Crystal record: TmMn6Ge6 (P6/mmm)

The starting structure is Materials Project mp-5641.

VASP relaxed the atoms and the lattice in PBE, with PBE PAW potentials (Mn_pv, Ge_d, Tm_3), a 520 eV cutoff, Gaussian smearing of 0.1 eV and 6×6×2 k-points along the computed cell's own vectors. The spins are collinear and spin–orbit coupling is left out, so no moment has an orbital part. An atom's moment is the part within a sphere round it, so the atoms' moments needn't add up to the cell's. In a test, such moments on V to Ni lay typically 0.2 to 0.4 μB from measured ordered moments. In a test, a search of spin orders like the one below ended with antiparallel spins for three in four known antiferromagnets, and with parallel ones for seven in eight ferromagnets.

Computing times, on virtual CPUs of a shared Intel Xeon server
Method | k-points | Work | Runs | Total CPU time
PBE (VASP) | 6×6×2 | 1 cell of 26 atoms, relaxed | 7 | 6.2 h
A total includes any relaxation, mostly from another method's geometry, and further runs for band edges, spin states, other properties or references, whose cells and meshes can differ.

The 4f electrons of Tm are frozen in the core, as in Tm³⁺, so no computed moment includes theirs. By Hund's rules the free ion has 7 μB, from spin and orbit together, and a crystal's field can lower that. The PBE formation energy is against the pure elements, each relaxed by the same method, and has no fitted corrections. In a test on known compounds, such values lay typically 0.05 eV per atom from measured enthalpies, and over 0.18 in one case of ten. It doesn't show whether the crystal is stable against other compounds.

Net spin moment of the 26-atom cell, without the 4f electrons of Tm: PBE gives 0.00 μB
Formation energy: PBE gives −0.313 eV/atom
Volume: PBE gives 14.46 Å³ per atom

In PBE the state given has antiparallel spins that cancel, and no gap or one of under 0.1 eV. Its spins started with sizes of 4 μB on Mn. The cell was doubled to hold this order. The crystal was first relaxed from a start with parallel spins, and two other patterns of signs were then tried at that geometry. The lower lay 5 meV per atom of Mn below the first state, so it was relaxed in its turn and is the one given. The first had parallel spins, with a net moment of 23.09 μB for this cell. So small a difference leaves the true order open. The relaxation kept the symmetry of the atoms and their starting spins. Any distortions of under 0.02 Å were then averaged out.

The crystal is hexagonal (P6/mmm). Its 26-atom cell in fractional coordinates:
a, b, c = 5.173, 5.173, 16.221 Å; α, β, γ = 90°, 90°, 120°
Mn 0 0.5 0.3749
Mn 0.5 0 0.1251
Mn 0.5 0.5 0.1251
Mn 0 0.5 0.1251
Mn 0.5 0 0.3749
Mn 0.5 0.5 0.3749
Mn 0 0.5 0.8749
Mn 0.5 0 0.6251
Mn 0.5 0.5 0.6251
Mn 0 0.5 0.6251
Mn 0.5 0 0.8749
Mn 0.5 0.5 0.8749
Ge 0 0 0.3283
Ge 0.3333 0.6667 0.25
Ge 0.6667 0.3333 0.25
Ge 0.3333 0.6667 0
Ge 0.6667 0.3333 0
Ge 0 0 0.1717
Ge 0 0 0.8283
Ge 0.3333 0.6667 0.75
Ge 0.6667 0.3333 0.75
Ge 0.3333 0.6667 0.5
Ge 0.6667 0.3333 0.5
Ge 0 0 0.6717
Tm 0 0 0
Tm 0 0 0.5

Spin moments in μB, without the 4f electrons of Tm, in the same order of atoms:
PBE: 2.10 2.10 2.10 2.10 2.10 2.10 −2.10 −2.10 −2.10 −2.10 −2.10 −2.10 −0.10 −0.11 −0.11 0.00 0.00 −0.10 0.10 0.11 0.11 0.00 0.00 0.10 0.00 0.00

The measured lattice constant a is 5.2067 Å (Schobinger-Papamantellos et al., 1995; one of 2 reports), while PBE gives 5.173 Å. The measured lattice constant c is 8.139 Å (quoted by Mazet, 2000; one of 2 reports), while PBE gives 8.110 Å. The measured ordered moment of Mn is 1.81 μB at 2 K (quoted by Mazet, 2000; it includes the orbital moment).